Relaxed structures: Au3AgIn5

In Au3AgIn5, every Au atom was replaced by Ni or Cu. Each began in the structure of Au3AgIn5, and the atoms and the lattice relaxed within its symmetry.

Au3AgIn5 (I-4m2), relaxed in PBEsol (VASP):
{"group": "I-4m2", "cell": {"a": 4.606, "c": 19.186}, "sites": [["Ag", "2c", 0, 0.5, 0.25], ["Au", "2b", 0, 0, 0.5], ["Au", "4e", 0, 0, 0.1672], ["In", "2d", 0, 0.5, 0.75], ["In", "4f", 0, 0.5, 0.0882], ["In", "4f", 0, 0.5, 0.5828]]}

Au3AgIn5 (I-4m2), relaxed in MS2 (GPAW):
{"group": "I-4m2", "cell": {"a": 4.583, "c": 19.205}, "sites": [["Ag", "2c", 0, 0.5, 0.25], ["Au", "2b", 0, 0, 0.5], ["Au", "4e", 0, 0, 0.1666], ["In", "2d", 0, 0.5, 0.75], ["In", "4f", 0, 0.5, 0.0876], ["In", "4f", 0, 0.5, 0.5831]]}

Au3AgIn5 (I-4m2), relaxed in LDA (SIESTA):
{"group": "I-4m2", "cell": {"a": 4.573, "c": 19.099}, "sites": [["Ag", "2c", 0, 0.5, 0.25], ["Au", "2b", 0, 0, 0.5], ["Au", "4e", 0, 0, 0.1681], ["In", "2d", 0, 0.5, 0.75], ["In", "4f", 0, 0.5, 0.0881], ["In", "4f", 0, 0.5, 0.583]]}

Ni3AgIn5 (I-4m2), relaxed in PBEsol (VASP):
{"group": "I-4m2", "cell": {"a": 4.301, "c": 18.266}, "sites": [["Ag", "2c", 0, 0.5, 0.25], ["In", "2d", 0, 0.5, 0.75], ["In", "4f", 0, 0.5, 0.0884], ["In", "4f", 0, 0.5, 0.5816], ["Ni", "2b", 0, 0, 0.5], ["Ni", "4e", 0, 0, 0.1668]]}

Ni3AgIn5 (I-4m2), relaxed in LDA (SIESTA):
{"group": "I-4m2", "cell": {"a": 4.252, "c": 18.044}, "sites": [["Ag", "2c", 0, 0.5, 0.25], ["In", "2d", 0, 0.5, 0.75], ["In", "4f", 0, 0.5, 0.0882], ["In", "4f", 0, 0.5, 0.5818], ["Ni", "2b", 0, 0, 0.5], ["Ni", "4e", 0, 0, 0.1672]]}

Cu3AgIn5 (I-4m2), relaxed in PBEsol (VASP):
{"group": "I-4m2", "cell": {"a": 4.389, "c": 18.486}, "sites": [["Ag", "2c", 0, 0.5, 0.25], ["Cu", "2b", 0, 0, 0.5], ["Cu", "4e", 0, 0, 0.1682], ["In", "2d", 0, 0.5, 0.75], ["In", "4f", 0, 0.5, 0.0889], ["In", "4f", 0, 0.5, 0.5824]]}

Cu3AgIn5 (I-4m2), relaxed in MS2 (GPAW):
{"group": "I-4m2", "cell": {"a": 4.373, "c": 18.453}, "sites": [["Ag", "2c", 0, 0.5, 0.25], ["Cu", "2b", 0, 0, 0.5], ["Cu", "4e", 0, 0, 0.1678], ["In", "2d", 0, 0.5, 0.75], ["In", "4f", 0, 0.5, 0.0884], ["In", "4f", 0, 0.5, 0.5826]]}

Cu3AgIn5 (I-4m2), relaxed in LDA (SIESTA):
{"group": "I-4m2", "cell": {"a": 4.336, "c": 18.324}, "sites": [["Ag", "2c", 0, 0.5, 0.25], ["Cu", "2b", 0, 0, 0.5], ["Cu", "4e", 0, 0, 0.1687], ["In", "2d", 0, 0.5, 0.75], ["In", "4f", 0, 0.5, 0.0889], ["In", "4f", 0, 0.5, 0.5825]]}

Ni3AgIn5 (I-4m2), held on the lattice of Au3AgIn5, relaxed in r2SCAN (VASP):
{"group": "I-4m2", "cell": {"a": 4.636, "c": 19.376}, "sites": [["Ag", "2c", 0, 0.5, 0.25], ["In", "2d", 0, 0.5, 0.75], ["In", "4f", 0, 0.5, 0.0907], ["In", "4f", 0, 0.5, 0.5795], ["Ni", "2b", 0, 0, 0.5], ["Ni", "4e", 0, 0, 0.1636]]}

Ni3AgIn5 (I-4m2), held on the lattice of Au3AgIn5, relaxed in PBEsol (VASP):
{"group": "I-4m2", "cell": {"a": 4.606, "c": 19.187}, "sites": [["Ag", "2c", 0, 0.5, 0.25], ["In", "2d", 0, 0.5, 0.75], ["In", "4f", 0, 0.5, 0.0917], ["In", "4f", 0, 0.5, 0.5792], ["Ni", "2b", 0, 0, 0.5], ["Ni", "4e", 0, 0, 0.1647]]}

Ni3AgIn5 (I-4m2), held on the lattice of Au3AgIn5, relaxed in LDA (SIESTA):
{"group": "I-4m2", "cell": {"a": 4.573, "c": 19.102}, "sites": [["Ag", "2c", 0, 0.5, 0.25], ["In", "2d", 0, 0.5, 0.75], ["In", "4f", 0, 0.5, 0.0925], ["In", "4f", 0, 0.5, 0.5788], ["Ni", "2b", 0, 0, 0.5], ["Ni", "4e", 0, 0, 0.1661]]}
